ScICl (P-1)

ScICl was modelled from ScICl (P-1) by rearranging the Cl and I atoms into a pattern of space group P-1.

How was it computed?
The geometry is from rev-vdW-DF2 (VASP, 450 eV cutoff) under symmetry constraints.

Computing times, on virtual CPUs of a shared Intel Xeon server
Method | k-points | One run
rev-vdW-DF2 (VASP) | 5×5×5 | 3 min on 12 CPUs
r2SCAN+D3(BJ) (VASP) | 5×5×5 | 4.4 min on 6 CPUs
TM (VASP) | 5×5×5 | 5.4 min on 6 CPUs
One run is the wall time to compute the 12-atom cell from scratch, at fixed geometry with those k-points, plus any analysis of its bands, orbitals and charges, which differs between methods.

The cell's proportions changed by 32% as it relaxed. The relaxed crystal lies within 0.1 Å of the higher symmetry C2/m. In a test of crystals so near a higher symmetry, about one in twenty had stopped over 1 meV per atom short of its minimum. The formation energy's elemental references include the I2 molecule. The density of states is a broadened average over interpolated bands, and can be 20% or more from the value at the Fermi level itself.

What does the calculation predict?
Formation energy (eV/atom): rev-vdW-DF2 gives −1.758
Volume per atom (Å³): rev-vdW-DF2 gives 27.25
Density of states within 0.4 eV of E_F (states/eV per atom): rev-vdW-DF2 gives 0.76

It has no band gap in rev-vdW-DF2, and the states at the Fermi level are mainly Sc d. The hybrid HSE06+D3(BJ) in the program VASP has no result, as it failed a test of convergence.

Where are the atoms?
{"space_group": "P-1 (No. 2)", "abc_angstrom": [7.309, 7.439, 7.439], "angles": [61.57, 83.11, 67.25], "sites": [["Cl", "2i", 0.293, 0.5046, 0.6518], ["I", "2i", 0.2089, 0.5404, 0.145], ["Sc", "2i", 0.503, 0.2491, 0.0058], ["Sc", "2i", 0.4982, 0.2437, 0.4981], ["Cl", "2i", 0.2892, 0.0065, 0.1504], ["I", "2i", 0.2046, 0.0422, 0.6444]]}